Relaxed structures: HGaO2

In HGaO2, one Ga atom in 8 was replaced by Mg, Ge or Sn. All runs used one cell of 32 atoms, in which the atoms and the lattice relaxed.

HGaO2 (Pmn21), relaxed in r2SCAN (VASP):
{"group": "Pmn2_1", "cell": {"a": 2.967, "b": 4.337, "c": 4.907}, "sites": [["Ga", "2a", 0, 0.7244, 0.9975], ["H", "2a", 0, 0.8057, 0.48], ["O", "2a", 0, 0.5088, 0.6485], ["O", "2a", 0, 0.9954, 0.356]]}

Mg substituting for Ga in HGaO2 (Pmn21), 1 in 8, spin-polarized, relaxed in r2SCAN (VASP):
32
Lattice="0 4.4027 4.9041 0 -4.3719 4.8774 5.9545 -4.3873 -0.0134" pbc="T T T"
O 0 -0.012 1.752
H 2.991 -0.84 2.342
Ga 1.481 -3.188 2.415
Ga 4.449 -3.193 2.438
H 0 -0.817 2.365
O 0 -2.177 3.155
O 2.962 -2.15 3.162
O 0 2.221 3.18
O 4.4 -4.328 4.14
O 1.479 -4.359 4.179
O 4.475 0.028 4.192
O 1.555 0.059 4.154
H 1.491 -3.544 4.792
H 4.404 -3.533 4.756
H 4.463 0.843 4.806
H 1.55 0.854 4.77
Ga 2.994 -5.578 4.858
Ga 2.961 -1.191 4.871
Mg 0 -1.118 4.896
Ga 0 3.193 4.885
O 4.425 -6.626 5.617
O 1.53 -2.238 5.631
O 4.469 -2.186 5.617
O 1.486 2.202 5.63
O 3.001 -4.392 6.616
O 0 0.028 6.649
O 2.953 -0.004 6.629
H 0 -0.803 7.221
H 2.963 -0.824 7.233
Ga 1.505 -3.177 7.329
Ga 4.473 -3.172 7.306
O 2.992 -2.135 8.053

Mg substituting for Ga in HGaO2 (Pmn21), 1 in 8, spin-polarized, relaxed in PBEsol (VASP):
32
Lattice="0 4.3572 4.9082 0 -4.3298 4.8843 5.9622 -4.3435 -0.012" pbc="T T T"
O 0 -0.032 1.761
Ga 1.476 -3.177 2.421
Ga 4.455 -3.185 2.435
H 0 -0.897 2.387
H 2.995 -0.901 2.369
O 0 -2.127 3.114
O 2.966 -2.109 3.143
O 0 2.216 3.164
O 1.482 -4.292 4.193
O 4.406 -4.271 4.152
O 1.556 0.073 4.164
O 4.48 0.052 4.205
H 1.503 -3.423 4.83
H 4.421 -3.44 4.78
H 1.542 0.904 4.792
H 4.46 0.92 4.842
Ga 2.994 -5.494 4.868
Ga 2.968 -1.151 4.88
Mg 0 -1.11 4.886
Ga 0 3.197 4.893
O 4.425 -6.592 5.599
O 1.537 -2.249 5.611
O 4.474 -2.185 5.596
O 1.488 2.159 5.608
O 3.008 -4.37 6.63
O 2.954 -0.026 6.642
O 0 0.001 6.66
Ga 1.507 -3.171 7.331
Ga 4.486 -3.163 7.317
H 0 -0.861 7.252
H 2.967 -0.888 7.265
O 2.996 -2.096 8.039

Ge substituting for Ga in HGaO2 (Pmn21), 1 in 8, relaxed in r2SCAN (VASP):
32
Lattice="0 4.3923 4.9457 0 -4.3756 4.931 5.9834 -4.3839 -0.0073" pbc="T T T"
O 0 0.003 1.763
Ga 1.509 -3.165 2.45
H 0 -0.799 2.368
H 2.994 -0.826 2.352
Ga 4.475 -3.172 2.472
O 0 -2.158 3.244
O 2.981 -2.142 3.192
O 0 2.222 3.204
O 1.481 -4.381 4.221
O 4.377 -4.325 4.176
O 4.502 0.003 4.228
O 1.606 0.059 4.183
H 1.499 -3.58 4.834
H 4.432 -3.541 4.818
H 1.551 0.843 4.825
H 4.484 0.804 4.842
Ga 2.97 -5.585 4.902
Ge 0 -1.273 4.93
Ga 3.013 -1.201 4.91
Ga 0 3.152 4.926
O 4.471 -6.617 5.661
O 1.512 -2.233 5.669
O 4.49 -2.211 5.678
O 1.494 2.173 5.685
O 3.003 -4.386 6.674
O 2.98 -0.002 6.681
O 0 0.054 6.772
H 0 -0.785 7.348
H 2.99 -0.818 7.29
Ga 1.508 -3.164 7.41
Ga 4.475 -3.157 7.388
O 3.002 -2.134 8.131

Ge substituting for Ga in HGaO2 (Pmn21), 1 in 8, relaxed in PBEsol (VASP):
32
Lattice="0 4.3402 4.9364 0 -4.3377 4.9342 5.9928 -4.339 -0.0011" pbc="T T T"
O 0 -0.024 1.76
H 0 -0.862 2.38
H 2.994 -0.895 2.381
Ga 1.51 -3.166 2.45
Ga 4.483 -3.165 2.465
O 0 -2.122 3.209
O 2.986 -2.106 3.173
O 0 2.224 3.171
O 1.489 -4.319 4.228
O 4.424 -4.274 4.202
O 4.504 0.02 4.23
O 1.568 0.065 4.203
Ga 2.978 -5.508 4.912
H 1.503 -3.476 4.853
H 4.459 -3.426 4.851
Ge 0 -1.207 4.924
Ga 3.015 -1.169 4.913
H 1.534 0.913 4.852
H 4.49 0.863 4.854
Ga 0 3.147 4.919
O 4.476 -6.571 5.648
O 1.516 -2.232 5.649
O 4.498 -2.225 5.647
O 1.494 2.113 5.648
O 3.003 -4.374 6.687
O 0 -0.005 6.742
O 2.99 -0.035 6.688
H 2.999 -0.894 7.317
Ga 1.51 -3.164 7.401
Ga 4.483 -3.165 7.386
H 0 -0.885 7.354
O 3.007 -2.105 8.109

Sn substituting for Ga in HGaO2 (Pmn21), 1 in 8, relaxed in r2SCAN (VASP):
32
Lattice="0 4.4149 5.0022 0 -4.4025 4.9914 6.0559 -4.4087 -0.0054" pbc="T T T"
O 0 0.023 1.778
H 0 -0.807 2.346
H 3.048 -0.826 2.385
Ga 1.536 -3.174 2.47
Ga 4.512 -3.187 2.498
O 0 -2.194 3.177
O 3.01 -2.158 3.24
O 0 2.227 3.235
O 4.39 -4.323 4.238
O 1.666 0.085 4.243
O 1.494 -4.421 4.282
O 4.562 -0.012 4.288
H 1.543 -3.621 4.898
H 4.426 -3.519 4.871
H 4.513 0.787 4.903
H 1.63 0.89 4.876
Ga 2.967 -5.638 4.964
Sn 0 -1.2 5.006
Ga 3.088 -1.229 4.969
Ga 0 3.167 4.973
O 4.563 -2.239 5.733
O 1.493 2.17 5.738
O 4.42 -6.691 5.758
O 1.636 -2.282 5.763
O 3.05 -4.415 6.77
O 3.006 -0.006 6.775
O 0 0.02 6.877
H 3.008 -0.82 7.382
Ga 1.544 -3.181 7.494
Ga 4.52 -3.168 7.466
H 0 -0.813 7.478
O 3.046 -2.152 8.237

Sn substituting for Ga in HGaO2 (Pmn21), 1 in 8, relaxed in PBEsol (VASP):
32
Lattice="0 4.3692 4.9919 0 -4.3631 4.9865 6.0659 -4.3662 -0.0027" pbc="T T T"
O 0 -0.003 1.772
H 0 -0.866 2.357
H 3.042 -0.896 2.405
Ga 1.536 -3.183 2.47
Ga 4.517 -3.183 2.491
O 0 -2.157 3.143
O 3.012 -2.118 3.212
O 0 2.233 3.203
O 4.42 -4.261 4.245
O 1.646 0.106 4.247
O 1.501 -4.355 4.279
O 4.565 0.011 4.282
H 1.555 -3.517 4.912
H 4.463 -3.398 4.9
H 4.51 0.849 4.914
H 1.603 0.968 4.903
Ga 2.978 -5.552 4.961
Sn 0 -1.163 4.991
Ga 3.088 -1.186 4.963
Ga 0 3.172 4.97
O 4.43 -6.65 5.729
O 1.635 -2.284 5.732
O 4.568 -2.244 5.697
O 1.498 2.122 5.7
O 3.05 -4.404 6.765
O 3.016 -0.038 6.768
O 0 -0.018 6.867
H 3.024 -0.892 7.394
Ga 1.549 -3.18 7.48
Ga 4.53 -3.18 7.46
H 0 -0.917 7.487
O 3.054 -2.115 8.201
